Relaxed structures: Al2ScInN4

In Al2ScInN4, one In atom in 4 was replaced by Ge or Hg. All runs used one cell of 32 atoms, in which the atoms and the lattice relaxed.

Ge substituting for In in Al2ScInN4 (R3m), 1 in 4, relaxed in PBEsol (VASP):
{"group": "R3m", "cell": {"a": 6.077, "c": 29.921}, "sites": [["Al", "3a", 0, 0, 0.2471], ["Al", "3a", 0, 0, 0.5049], ["Al", "9b", 0.0034, 0.5017, 0.503], ["Al", "9b", 0.1676, 0.3352, 0.5812], ["Ge", "3a", 0, 0, 0.7476], ["In", "9b", 0.1678, 0.3355, 0.0864], ["N", "3a", 0, 0, 0.1339], ["N", "3a", 0, 0, 0.3718], ["N", "3a", 0, 0, 0.6182], ["N", "3a", 0, 0, 0.8758], ["N", "9b", 0, 0.5, 0.8756], ["N", "9b", 0.0035, 0.5017, 0.6187], ["N", "9b", 0.0165, 0.5083, 0.3744], ["N", "9b", 0.1695, 0.3391, 0.4664], ["Sc", "3a", 0, 0, 0.9978], ["Sc", "9b", 0.0009, 0.5004, 0.9953]]}

Hg substituting for In in Al2ScInN4 (R3m), 1 in 4, relaxed in PBEsol (VASP):
{"group": "R3m", "cell": {"a": 6.123, "c": 30.161}, "sites": [["Al", "3a", 0, 0, 0.4951], ["Al", "3a", 0, 0, 0.7523], ["Al", "9b", 0.1671, 0.3342, 0.0856], ["Al", "9b", 0.1683, 0.3366, 0.8296], ["Hg", "3a", 0, 0, 0.2497], ["In", "9b", 0, 0.5, 0.2475], ["N", "3a", 0, 0, 0.1236], ["N", "3a", 0, 0, 0.3811], ["N", "3a", 0, 0, 0.6272], ["N", "3a", 0, 0, 0.8662], ["N", "9b", 0.0022, 0.5011, 0.3819], ["N", "9b", 0.0125, 0.5063, 0.6305], ["N", "9b", 0.1671, 0.3341, 0.4568], ["N", "9b", 0.1703, 0.3407, 0.1972], ["Sc", "3a", 0, 0, 0.0064], ["Sc", "9b", 0.001, 0.5005, 0.0037]]}
